Computed properties of TiSnNbS6 (P3m1)

The starting structure is that of SnS2 (P-3m1), with 1/3 of the Sn replaced by Ti and 1/3 of the Sn replaced by Nb in one ordered arrangement.

How was it computed?
We optimised the atoms and lattice with plane-wave PBE+D3(BJ) in VASP, keeping the symmetry.

Computing times, on virtual CPUs of a shared server
Method | k-points | One run
PBE+D3(BJ) (VASP) | 11×11×2 | 4.2 min on 1 CPU
One run is the wall time to compute the 9-atom cell from scratch, at fixed geometry with those k-points, plus any analysis of its bands, orbitals and charges, which differs between methods.

The density of states is a broadened average over interpolated bands, and can be 20% or more from the value at the Fermi level itself. The formation energy's elemental references include the S8 molecule.

Where are the atoms?
{"space_group": "P3m1 (No. 156)", "abc_angstrom": [3.459, 3.459, 17.057], "angles": [90, 90, 120], "sites": [["S", "1b", 0.3333, 0.6667, 0.0902], ["S", "1c", 0.6667, 0.3333, 0.2502], ["S", "1b", 0.3333, 0.6667, 0.4252], ["S", "1c", 0.6667, 0.3333, 0.5815], ["S", "1b", 0.3333, 0.6667, 0.7444], ["S", "1c", 0.6667, 0.3333, 0.9084], ["Ti", "1a", 0, 0, 0.6631], ["Nb", "1a", 0, 0, 0.3377], ["Sn", "1a", 0, 0, 0.9992]]}

What does the calculation predict?
Formation energy (eV/atom): PBE+D3(BJ) gives −0.986
Volume per atom (Å³): PBE+D3(BJ) gives 19.63
Density of states at E_F (states/eV per atom): PBE+D3(BJ) gives 0.30

It has no band gap in PBE+D3(BJ), and the states at the Fermi level are mainly Nb d and Ti d.